Relaxed structures: Ge2C3

Hydrostatic pressure was applied to Ge2C3. The atoms and the lattice relaxed at each pressure.

Ge2C3 (R3m), at 2 GPa, relaxed in rVV10 (Quantum ESPRESSO):
{"group": "R3m", "cell": {"a": 2.907, "c": 46.672}, "sites": [["C", "3a", 0, 0, 0.0101], ["C", "3a", 0, 0, 0.0426], ["C", "3a", 0, 0, 0.2718], ["C", "3a", 0, 0, 0.3877], ["C", "3a", 0, 0, 0.4196], ["C", "3a", 0, 0, 0.6658], ["Ge", "3a", 0, 0, 0.2285], ["Ge", "3a", 0, 0, 0.6227], ["Ge", "3a", 0, 0, 0.7733], ["Ge", "3a", 0, 0, 0.8279]]}

Ge2C3 (R3m), at 4 GPa, relaxed in rVV10 (Quantum ESPRESSO):
{"group": "R3m", "cell": {"a": 2.894, "c": 46.168}, "sites": [["C", "3a", 0, 0, 0.3344], ["C", "3a", 0, 0, 0.5799], ["C", "3a", 0, 0, 0.6121], ["C", "3a", 0, 0, 0.7291], ["C", "3a", 0, 0, 0.9572], ["C", "3a", 0, 0, 0.9901], ["Ge", "3a", 0, 0, 0.171], ["Ge", "3a", 0, 0, 0.2259], ["Ge", "3a", 0, 0, 0.3779], ["Ge", "3a", 0, 0, 0.7726]]}

Ge2C3 (R3m), at 6 GPa, relaxed in rVV10 (Quantum ESPRESSO):
{"group": "R3m", "cell": {"a": 2.882, "c": 45.87}, "sites": [["C", "3a", 0, 0, 0.3345], ["C", "3a", 0, 0, 0.5796], ["C", "3a", 0, 0, 0.612], ["C", "3a", 0, 0, 0.7295], ["C", "3a", 0, 0, 0.9571], ["C", "3a", 0, 0, 0.9902], ["Ge", "3a", 0, 0, 0.1704], ["Ge", "3a", 0, 0, 0.2254], ["Ge", "3a", 0, 0, 0.3781], ["Ge", "3a", 0, 0, 0.7732]]}

Ge2C3 (R3m), at 8 GPa, relaxed in rVV10 (Quantum ESPRESSO):
{"group": "R3m", "cell": {"a": 2.869, "c": 45.634}, "sites": [["C", "3a", 0, 0, 0.3345], ["C", "3a", 0, 0, 0.5794], ["C", "3a", 0, 0, 0.6119], ["C", "3a", 0, 0, 0.7299], ["C", "3a", 0, 0, 0.9571], ["C", "3a", 0, 0, 0.9902], ["Ge", "3a", 0, 0, 0.17], ["Ge", "3a", 0, 0, 0.2251], ["Ge", "3a", 0, 0, 0.3783], ["Ge", "3a", 0, 0, 0.7736]]}
